Relaxed structures: GeSi3O8

In GeSi3O8, one Si atom in 6 (site 2 of 2) was replaced by Al or In. All runs used one cell of 24 atoms, in which the atoms and the lattice relaxed.

Al substituting for Si (site 2 of 2) in GeSi3O8 (Cmmm), 1 in 6, relaxed in PBE (VASP):
24
Lattice="0 6.1039 0 -6.0979 0 0 3.049 -3.052 5.5442" pbc="T T T"
Si 0 3.052 0.025
O -4.273 3.052 0.079
O -1.825 3.052 0.079
O -3.049 1.211 1.295
O 0 1.84 1.336
O 0 4.264 1.336
O -3.049 4.893 1.295
Si 0 0 1.369
Si -3.049 3.052 1.36
O -1.164 0 2.69
O 1.164 0 2.69
Ge -3.049 0 2.752
O -4.169 3.052 2.78
O -1.929 3.052 2.78
Ge 0 3.052 2.795
O 0 -1.873 4.234
O -3.049 -1.2 4.229
Al 0 0 4.172
O -3.049 1.2 4.229
O 0 1.873 4.234
Si -3.049 3.052 4.178
O -1.881 3.052 5.535
Si 0 3.052 5.523
O 1.881 3.052 5.535

In substituting for Si (site 2 of 2) in GeSi3O8 (Cmmm), 1 in 6, relaxed in PBE (VASP):
24
Lattice="0 6.2845 0 -6.176 0 0 3.088 -3.1423 5.6525" pbc="T T T"
Si 0 3.142 0.065
O -4.385 3.142 0.263
O -1.79 3.142 0.263
Si 0 0 1.318
O -3.088 1.239 1.299
O -3.088 5.046 1.299
O 0 1.898 1.379
O 0 4.387 1.379
Si -3.088 3.142 1.459
O -1.229 0 2.559
O 1.229 0 2.559
Ge -3.088 0 2.775
Ge 0 3.142 2.843
O -4.209 3.142 2.864
O -1.967 3.142 2.864
O 0 -2.024 4.318
O -3.088 -1.195 4.312
In 0 0 4.252
O -3.088 1.195 4.312
O 0 2.024 4.318
Si -3.088 3.142 4.261
O -1.927 3.142 5.613
Si 0 3.142 5.639
O 1.927 3.142 5.613
